Relaxed structures: Cd3ZnS2Se2

In Cd3ZnS2Se2, every Cd atom was replaced by Hg or Pb. Each began in the structure of Cd3ZnS2Se2, and the atoms and the lattice relaxed within its symmetry.

Cd3ZnS2Se2 (Cm), relaxed in r2SCAN (VASP):
{"group": "Cm", "cell": {"a": 15.384, "b": 4.161, "c": 7.213, "beta": 117.6}, "sites": [["Cd", "2a", 0.0001, 0.5, 0.1748], ["Cd", "2a", 0.248, 0, 0.5904], ["Cd", "2a", 0.2485, 0.5, 0.0751], ["S", "2a", 0.06, 0, 0.4096], ["S", "2a", 0.3137, 0, 0.9824], ["Se", "2a", 0.0547, 0.5, 0.8719], ["Se", "2a", 0.32, 0.5, 0.4847], ["Zn", "2a", 0.001, 0, 0.6572]]}

Cd3ZnS2Se2 (Cm), relaxed in r2SCAN+rVV10 (VASP):
{"group": "Cm", "cell": {"a": 15.325, "b": 4.139, "c": 7.181, "beta": 117.54}, "sites": [["Cd", "2a", 0.0003, 0.5, 0.1752], ["Cd", "2a", 0.2476, 0, 0.5896], ["Cd", "2a", 0.2484, 0.5, 0.0744], ["S", "2a", 0.06, 0, 0.41], ["S", "2a", 0.314, 0, 0.982], ["Se", "2a", 0.0548, 0.5, 0.8724], ["Se", "2a", 0.3201, 0.5, 0.4842], ["Zn", "2a", 0.001, 0, 0.6581]]}

Cd3ZnS2Se2 (Cm), relaxed in LDA (SIESTA):
{"group": "Cm", "cell": {"a": 15.187, "b": 4.106, "c": 7.113, "beta": 117.62}, "sites": [["Cd", "2a", 0.2503, 0, 0.9265], ["Cd", "2a", 0.2533, 0.5, 0.4099], ["Cd", "2a", 0.4996, 0, 0.8239], ["S", "2a", 0.1856, 0.5, 0.0178], ["S", "2a", 0.4402, 0.5, 0.5921], ["Se", "2a", 0.1815, 0, 0.5169], ["Se", "2a", 0.4441, 0, 0.1248], ["Zn", "2a", 0.4993, 0.5, 0.3421]]}

Hg3ZnS2Se2 (Cm), relaxed in PBEsol (Quantum ESPRESSO):
{"group": "Cm", "cell": {"a": 15.369, "b": 4.15, "c": 7.19, "beta": 117.44}, "sites": [["Hg", "2a", 0.0004, 0.5, 0.1768], ["Hg", "2a", 0.245, 0.5, 0.0714], ["Hg", "2a", 0.2494, 0, 0.5922], ["S", "2a", 0.0618, 0, 0.4123], ["S", "2a", 0.3139, 0, 0.9843], ["Se", "2a", 0.0527, 0.5, 0.8692], ["Se", "2a", 0.3213, 0.5, 0.4836], ["Zn", "2a", 0.0014, 0, 0.6561]]}

Hg3ZnS2Se2 (Cm), relaxed in LDA (SIESTA):
{"group": "Cm", "cell": {"a": 15.296, "b": 4.142, "c": 7.191, "beta": 117.42}, "sites": [["Hg", "2a", 0.0029, 0.5, 0.1851], ["Hg", "2a", 0.243, 0.5, 0.0612], ["Hg", "2a", 0.2525, 0, 0.5988], ["S", "2a", 0.0639, 0, 0.4161], ["S", "2a", 0.3157, 0, 0.9874], ["Se", "2a", 0.0501, 0.5, 0.869], ["Se", "2a", 0.3184, 0.5, 0.4752], ["Zn", "2a", 0.4995, 0.5, 0.6532]]}

Pb3ZnS2Se2 (Cm), relaxed in PBEsol (Quantum ESPRESSO):
{"group": "Cm", "cell": {"a": 14.771, "b": 4.07, "c": 9.387, "beta": 120.37}, "sites": [["Pb", "2a", 0.2096, 0.5, 0.3442], ["Pb", "2a", 0.2688, 0, 0.9214], ["Pb", "2a", 0.4624, 0, 0.7676], ["S", "2a", 0.175, 0.5, 0.9843], ["S", "2a", 0.4436, 0.5, 0.5657], ["Se", "2a", 0.2077, 0, 0.5533], ["Se", "2a", 0.4735, 0, 0.2251], ["Zn", "2a", 0.0133, 0, 0.3923]]}

Pb3ZnS2Se2 (Cm), relaxed in r2SCAN+rVV10 (VASP):
{"group": "Cm", "cell": {"a": 14.728, "b": 4.044, "c": 9.507, "beta": 119.88}, "sites": [["Pb", "2a", 0.2113, 0.5, 0.3447], ["Pb", "2a", 0.2711, 0, 0.9201], ["Pb", "2a", 0.4619, 0, 0.7696], ["S", "2a", 0.1746, 0.5, 0.9817], ["S", "2a", 0.4451, 0.5, 0.5689], ["Se", "2a", 0.2064, 0, 0.5504], ["Se", "2a", 0.4711, 0, 0.2261], ["Zn", "2a", 0.0124, 0, 0.3926]]}

Pb3ZnS2Se2 (Cm), relaxed in LDA (SIESTA):
{"group": "Cm", "cell": {"a": 14.793, "b": 4.083, "c": 9.235, "beta": 120.12}, "sites": [["Pb", "2a", 0.0376, 0.5, 0.227], ["Pb", "2a", 0.233, 0.5, 0.0799], ["Pb", "2a", 0.2889, 0, 0.6581], ["S", "2a", 0.0579, 0, 0.435], ["S", "2a", 0.3259, 0, 0.0117], ["Se", "2a", 0.0242, 0.5, 0.7814], ["Se", "2a", 0.2918, 0.5, 0.4442], ["Zn", "2a", 0.4866, 0.5, 0.6087]]}

Hg3ZnS2Se2 (Cm), held on the lattice of Cd3ZnS2Se2, relaxed in r2SCAN (VASP):
{"group": "Cm", "cell": {"a": 15.384, "b": 4.162, "c": 7.213, "beta": 117.59}, "sites": [["Hg", "2a", 0.2498, 0.5, 0.407], ["Hg", "2a", 0.2558, 0, 0.9302], ["Hg", "2a", 0.4984, 0, 0.8222], ["S", "2a", 0.1857, 0.5, 0.0149], ["S", "2a", 0.4383, 0.5, 0.5859], ["Se", "2a", 0.1788, 0, 0.5173], ["Se", "2a", 0.4482, 0, 0.1324], ["Zn", "2a", 0.4991, 0.5, 0.3441]]}

Hg3ZnS2Se2 (Cm), held on the lattice of Cd3ZnS2Se2, relaxed in PBEsol (Quantum ESPRESSO):
{"group": "Cm", "cell": {"a": 15.269, "b": 4.128, "c": 7.153, "beta": 117.62}, "sites": [["Hg", "2a", 0.2502, 0.5, 0.4073], ["Hg", "2a", 0.2554, 0, 0.9298], ["Hg", "2a", 0.4988, 0, 0.8223], ["S", "2a", 0.1859, 0.5, 0.015], ["S", "2a", 0.4381, 0.5, 0.5872], ["Se", "2a", 0.179, 0, 0.5171], ["Se", "2a", 0.448, 0, 0.1314], ["Zn", "2a", 0.4987, 0.5, 0.3439]]}

Hg3ZnS2Se2 (Cm), held on the lattice of Cd3ZnS2Se2, relaxed in LDA (SIESTA):
{"group": "Cm", "cell": {"a": 15.186, "b": 4.106, "c": 7.113, "beta": 117.62}, "sites": [["Hg", "2a", 0.2445, 0.5, 0.3988], ["Hg", "2a", 0.2604, 0, 0.9479], ["Hg", "2a", 0.4958, 0, 0.8087], ["S", "2a", 0.1833, 0.5, 0.0097], ["S", "2a", 0.4338, 0.5, 0.5791], ["Se", "2a", 0.1822, 0, 0.5301], ["Se", "2a", 0.4527, 0, 0.1318], ["Zn", "2a", 0.0013, 0, 0.3478]]}
